Relaxed structures: Hf4CN2

The C and N atoms of Hf4CN2 were arranged in different patterns on the sites that they share. All patterns used one cell of 14 atoms with 6 of these sites, and the atoms and the lattice relaxed.

Hf4CN2 (F222), relaxed in PBEsol (VASP):
{"group": "F222", "cell": {"a": 6.383, "b": 6.384, "c": 9.106}, "sites": [["C", "4d", 0.25, 0.25, 0.75], ["Hf", "8g", 0, 0, 0.2618], ["Hf", "8h", 0.25, 0.25, 0.0001], ["N", "4b", 0, 0, 0.5], ["N", "4c", 0.25, 0.25, 0.25]]}

Hf4CN2 (I4/mmm), relaxed in PBEsol (VASP):
{"group": "I4/mmm", "cell": {"a": 4.502, "c": 9.15}, "sites": [["C", "2b", 0, 0, 0.5], ["Hf", "4c", 0, 0.5, 0], ["Hf", "4e", 0, 0, 0.261], ["N", "4d", 0, 0.5, 0.25]]}
